Cd3TiRh4 (P4/mmm)

This crystal was derived from Mg3TiRh4 (P4/mmm) by replacing Mg by Cd.

Method
We optimised the atoms and lattice with plane-wave r2SCAN in our DFT code, keeping the symmetry. For comparison we relaxed it with the hybrid HSE06 (our DFT code), PBEsol (our DFT code) and the machine-learned potential PET-OMat-S.

Computing times, on virtual CPUs of a shared Intel Xeon server
Method | k-points | One run
r2SCAN (our DFT code) | 9×9×6 | 2.2 min on 2 CPUs
PBEsol (our DFT code) | 9×9×6 | 3.3 min on 1 CPU
TM (VASP) | 9×9×6 | not given
r2SCAN+D3(BJ)-ATM (our DFT code) | 9×9×6 | 1.8 min on 2 CPUs
HSE06 (our DFT code) | 7×7×5 | 2.3 min on 6 CPUs
PET-OMat-S | n/a | under 1 s on 1 CPU
One run is the wall time to compute the 8-atom cell from scratch, at fixed geometry with those k-points, plus any analysis of its bands, orbitals and charges, which differs between methods.

HSE06 tends to make a metal's bands too wide and its moments too large, so a GGA is often nearer to measurement. The density of states is a broadened average over interpolated bands, and can be 20% or more from the value at the Fermi level itself.

Structure
The crystal is tetragonal (P4/mmm). Its primitive cell in fractional coordinates:
a, b, c = 4.424, 4.424, 6.444 Å; α, β, γ = 90°, 90°, 90°
Cd 0 0 0
Cd 0 0 0.5
Cd 0.5 0.5 0
Ti 0.5 0.5 0.5
Rh 0 0.5 0.2629
Rh 0 0.5 0.7371
Rh 0.5 0 0.2629
Rh 0.5 0 0.7371

Properties
Property | r2SCAN | HSE06 | PBEsol | PET-OMat-S
Formation energy (eV/atom) | −0.388 | −0.492 | −0.324 | −0.309
Volume per atom (Å³) | 15.76 | 15.72 | 15.46 | 16.29
Bulk modulus (GPa) | n/a | n/a | 177 | 148
Density of states at E_F (states/eV per atom) | 0.43 | 0.34 | 0.45 | n/a
Shear modulus (GPa) | n/a | n/a | 61 | 54
Debye temperature from elasticity (K) | n/a | n/a | 320 | 303
Highest phonon at Γ (cm⁻¹) | 236 | 239 | 241 | 228

It has no band gap in r2SCAN, and the states at the Fermi level are mainly Rh d. It has none in HSE06 either.

Stability
At 0 K, r2SCAN finds no imaginary vibration at the zone centre.